Relaxed structures: MgPb2Sn3Te6

In MgPb2Sn3Te6, every Mg atom was replaced by Be or Hg. Each began in the structure of MgPb2Sn3Te6, and the atoms and the lattice relaxed within its symmetry.

MgPb2Sn3Te6 (C2/m), relaxed in r2SCAN:
{"group": "C2/m", "cell": {"a": 19.61, "b": 4.512, "c": 9.04, "beta": 103.16}, "sites": [["Mg", "2a", 0, 0, 0], ["Pb", "4i", 0.1658, 0.5, 0.3321], ["Sn", "2c", 0, 0, 0.5], ["Sn", "4i", 0.1639, 0.5, 0.8355], ["Te", "4i", 0.0033, 0.5, 0.7642], ["Te", "4i", 0.1567, 0, 0.0737], ["Te", "4i", 0.1647, 0, 0.5881]]}

BePb2Sn3Te6 (C2/m), unstable to distortion according to a learned potential, relaxed in PBEsol:
{"group": "C2/m", "cell": {"a": 19.412, "b": 4.437, "c": 8.829, "beta": 108.82}, "sites": [["Be", "2a", 0, 0, 0], ["Pb", "4i", 0.1638, 0.5, 0.3621], ["Sn", "2c", 0, 0, 0.5], ["Sn", "4i", 0.1695, 0.5, 0.8813], ["Te", "4i", 0.0082, 0.5, 0.7696], ["Te", "4i", 0.131, 0, 0.0946], ["Te", "4i", 0.1693, 0, 0.631]]}
